Mg2Hg2SeTe3 (Pmm2)

This crystal was modelled from Cd2Hg2SeTe3 (Pmm2; itself made from HgTe by substitution) by replacing Cd by Mg.

We optimised the atoms and lattice with plane-wave PBE in VASP, keeping the symmetry. We then ran the hybrid PBE0 (VASP) on the result. For comparison we relaxed it with the machine-learned potential SevenNet-0.

Computing times, on virtual CPUs of a shared server
Method | k-points | One run
PBE (VASP) | 5×3×4 | 2.8 min on 1 CPU
PBE0 (VASP) | 3×2×2 | 4 min on 4 CPUs
SevenNet-0 | n/a | under 1 s on 1 CPU
One run is the wall time to compute the 8-atom cell from scratch, at fixed geometry with those k-points, plus any analysis of its bands, orbitals and charges, which differs between methods.

Spin-orbit coupling is left out of the properties listed below, though the crystal holds Hg and Te.

The crystal is orthorhombic, Pmm2 (No. 25), with a = 4.596 Å, b = 9.202 Å, c = 6.387 Å. Its sites are Se 1c (1/2, 0, 0.764); Mg 1a (0, 0, 0.967), 1b (0, 1/2, 0.012); Te 2g (0, 0.241, 0.241), 1d (1/2, 1/2, 0.761); Hg 2h (1/2, 0.241, 0.507). Hg has 1 Se at 2.75 and 3 Te at 2.86 to 2.88 Å.

Band gap (eV): PBE gives 0.43, PBE0 gives 1.84
Formation energy (eV/atom): PBE gives −0.549, SevenNet-0 gives −0.560
Volume per atom (Å³): PBE gives 33.76, SevenNet-0 gives 33.91
Bulk modulus (GPa): SevenNet-0 gives 37
Harmonic-mean electron mass (m_e): PBE gives 0.061
Harmonic-mean hole mass (m_e): PBE gives 0.14

In PBE the gap is direct; the valence edge is mainly Te p; the conduction edge is mainly Hg s and Te s. Local-orbital PBE in the program CP2K has no result, as it failed a test of convergence.

At 0 K, SevenNet-0 finds no imaginary vibration in a supercell of 32 atoms.